Relaxed structures: BaSrTi2O6

A uniaxial stress strained BaSrTi2O6 along [001]. Positive strain is tensile. The atoms and the rest of the lattice relaxed, so that the only stress is the imposed one.

BaSrTi2O6 (P4/mmm), relaxed in PBE (VASP):
{"group": "P4/mmm", "cell": {"a": 3.982, "c": 7.961}, "sites": [["Ba", "1c", 0.5, 0.5, 0], ["O", "1a", 0, 0, 0], ["O", "1b", 0, 0, 0.5], ["O", "4i", 0, 0.5, 0.2575], ["Sr", "1d", 0.5, 0.5, 0.5], ["Ti", "2g", 0, 0, 0.2546]]}

BaSrTi2O6 (P4/mmm), -1.5% uniaxial strain along [001], relaxed in PBE (VASP):
{"group": "P4/mmm", "cell": {"a": 3.998, "c": 7.841}, "sites": [["Ba", "1c", 0.5, 0.5, 0], ["O", "1a", 0, 0, 0], ["O", "1b", 0, 0, 0.5], ["O", "4i", 0, 0.5, 0.2575], ["Sr", "1d", 0.5, 0.5, 0.5], ["Ti", "2g", 0, 0, 0.2542]]}

BaSrTi2O6 (P4/mmm), -0.75% uniaxial strain along [001], relaxed in PBE (VASP):
{"group": "P4/mmm", "cell": {"a": 3.99, "c": 7.901}, "sites": [["Ba", "1c", 0.5, 0.5, 0], ["O", "1a", 0, 0, 0], ["O", "1b", 0, 0, 0.5], ["O", "4i", 0, 0.5, 0.2575], ["Sr", "1d", 0.5, 0.5, 0.5], ["Ti", "2g", 0, 0, 0.2544]]}

BaSrTi2O6 (P4/mmm), +0.75% uniaxial strain along [001], relaxed in PBE (VASP):
{"group": "P4/mmm", "cell": {"a": 3.975, "c": 8.021}, "sites": [["Ba", "1c", 0.5, 0.5, 0], ["O", "1a", 0, 0, 0], ["O", "1b", 0, 0, 0.5], ["O", "4i", 0, 0.5, 0.2576], ["Sr", "1d", 0.5, 0.5, 0.5], ["Ti", "2g", 0, 0, 0.2549]]}

BaSrTi2O6 (P4/mmm), +1.5% uniaxial strain along [001], relaxed in PBE (VASP):
{"group": "P4/mmm", "cell": {"a": 3.968, "c": 8.08}, "sites": [["Ba", "1c", 0.5, 0.5, 0], ["O", "1a", 0, 0, 0], ["O", "1b", 0, 0, 0.5], ["O", "4i", 0, 0.5, 0.2576], ["Sr", "1d", 0.5, 0.5, 0.5], ["Ti", "2g", 0, 0, 0.2551]]}

BaSrTi2O6 (P4/mmm), +1.5% uniaxial strain along [001], other dimensions held, relaxed in PBE (VASP):
{"group": "P4/mmm", "cell": {"a": 3.982, "c": 8.08}, "sites": [["Ba", "1c", 0.5, 0.5, 0], ["O", "1a", 0, 0, 0], ["O", "1b", 0, 0, 0.5], ["O", "4i", 0, 0.5, 0.2576], ["Sr", "1d", 0.5, 0.5, 0.5], ["Ti", "2g", 0, 0, 0.2551]]}
